Relaxed structures: Ga4SnSb2Se

In Ga4SnSb2Se, every Sb atom was replaced by As or Bi. Each began in the structure of Ga4SnSb2Se, and the atoms and the lattice relaxed within its symmetry.

Ga4SnSb2Se (I-42m), relaxed in vdW-DF-cx (VASP):
{"group": "I-42m", "cell": {"a": 6.064, "c": 12.124}, "sites": [["Ga", "8i", 0.247, 0.247, 0.622], ["Sb", "4d", 0, 0.5, 0.25], ["Se", "2b", 0, 0, 0.5], ["Sn", "2a", 0, 0, 0]]}

Ga4SnAs2Se (I-42m), relaxed in PBEsol (our DFT code):
{"group": "I-42m", "cell": {"a": 5.795, "c": 11.714}, "sites": [["As", "4d", 0, 0.5, 0.25], ["Ga", "8i", 0.2482, 0.2482, 0.631], ["Se", "2b", 0, 0, 0.5], ["Sn", "2a", 0, 0, 0]]}

Ga4SnAs2Se (I-42m), relaxed in vdW-DF-cx (VASP):
{"group": "I-42m", "cell": {"a": 5.814, "c": 11.759}, "sites": [["As", "4d", 0, 0.5, 0.25], ["Ga", "8i", 0.2485, 0.2485, 0.6309], ["Se", "2b", 0, 0, 0.5], ["Sn", "2a", 0, 0, 0]]}

Ga4SnAs2Se (I-42m), relaxed in LDA (CP2K):
{"group": "I-42m", "cell": {"a": 5.745, "c": 11.602}, "sites": [["As", "4d", 0, 0.5, 0.25], ["Ga", "8i", 0.2491, 0.2491, 0.6304], ["Se", "2b", 0, 0, 0.5], ["Sn", "2a", 0, 0, 0]]}

Ga4SnBi2Se (I-42m), relaxed in PBEsol (our DFT code):
{"group": "I-42m", "cell": {"a": 6.156, "c": 12.3}, "sites": [["Bi", "4d", 0, 0.5, 0.25], ["Ga", "8i", 0.2459, 0.2459, 0.6182], ["Se", "2b", 0, 0, 0.5], ["Sn", "2a", 0, 0, 0]]}

Ga4SnBi2Se (I-42m), relaxed in vdW-DF-cx (VASP):
{"group": "I-42m", "cell": {"a": 6.176, "c": 12.348}, "sites": [["Bi", "4d", 0, 0.5, 0.25], ["Ga", "8i", 0.2462, 0.2462, 0.6182], ["Se", "2b", 0, 0, 0.5], ["Sn", "2a", 0, 0, 0]]}

Ga4SnBi2Se (I-42m), relaxed in HSE06 (our DFT code):
{"group": "I-42m", "cell": {"a": 6.183, "c": 12.385}, "sites": [["Bi", "4d", 0, 0.5, 0.25], ["Ga", "8i", 0.2469, 0.2469, 0.6188], ["Se", "2b", 0, 0, 0.5], ["Sn", "2a", 0, 0, 0]]}

Ga4SnBi2Se (I-42m), relaxed in LDA (CP2K):
{"group": "I-42m", "cell": {"a": 6.083, "c": 12.155}, "sites": [["Bi", "4d", 0, 0.5, 0.25], ["Ga", "8i", 0.2471, 0.2471, 0.6184], ["Se", "2b", 0, 0, 0.5], ["Sn", "2a", 0, 0, 0]]}

Ga4SnBi2Se (I-42m), held on the lattice of Ga4SnSb2Se, relaxed in r2SCAN (our DFT code):
{"group": "I-42m", "cell": {"a": 6.06, "c": 12.148}, "sites": [["Bi", "4d", 0, 0.5, 0.25], ["Ga", "8i", 0.246, 0.246, 0.6181], ["Se", "2b", 0, 0, 0.5], ["Sn", "2a", 0, 0, 0]]}

Ga4SnBi2Se (I-42m), held on the lattice of Ga4SnSb2Se, relaxed in PBEsol (our DFT code):
{"group": "I-42m", "cell": {"a": 6.045, "c": 12.083}, "sites": [["Bi", "4d", 0, 0.5, 0.25], ["Ga", "8i", 0.2451, 0.2451, 0.6178], ["Se", "2b", 0, 0, 0.5], ["Sn", "2a", 0, 0, 0]]}

Ga4SnBi2Se (I-42m), held on the lattice of Ga4SnSb2Se, relaxed in vdW-DF-cx (VASP):
{"group": "I-42m", "cell": {"a": 6.064, "c": 12.124}, "sites": [["Bi", "4d", 0, 0.5, 0.25], ["Ga", "8i", 0.2454, 0.2454, 0.6178], ["Se", "2b", 0, 0, 0.5], ["Sn", "2a", 0, 0, 0]]}

Ga4SnBi2Se (I-42m), held on the lattice of Ga4SnSb2Se, relaxed in HSE06 (our DFT code):
{"group": "I-42m", "cell": {"a": 6.071, "c": 12.173}, "sites": [["Bi", "4d", 0, 0.5, 0.25], ["Ga", "8i", 0.246, 0.246, 0.6184], ["Se", "2b", 0, 0, 0.5], ["Sn", "2a", 0, 0, 0]]}

Ga4SnBi2Se (I-42m), held on the lattice of Ga4SnSb2Se, relaxed in LDA (CP2K):
{"group": "I-42m", "cell": {"a": 5.983, "c": 11.967}, "sites": [["Bi", "4d", 0, 0.5, 0.25], ["Ga", "8i", 0.2465, 0.2465, 0.6181], ["Se", "2b", 0, 0, 0.5], ["Sn", "2a", 0, 0, 0]]}
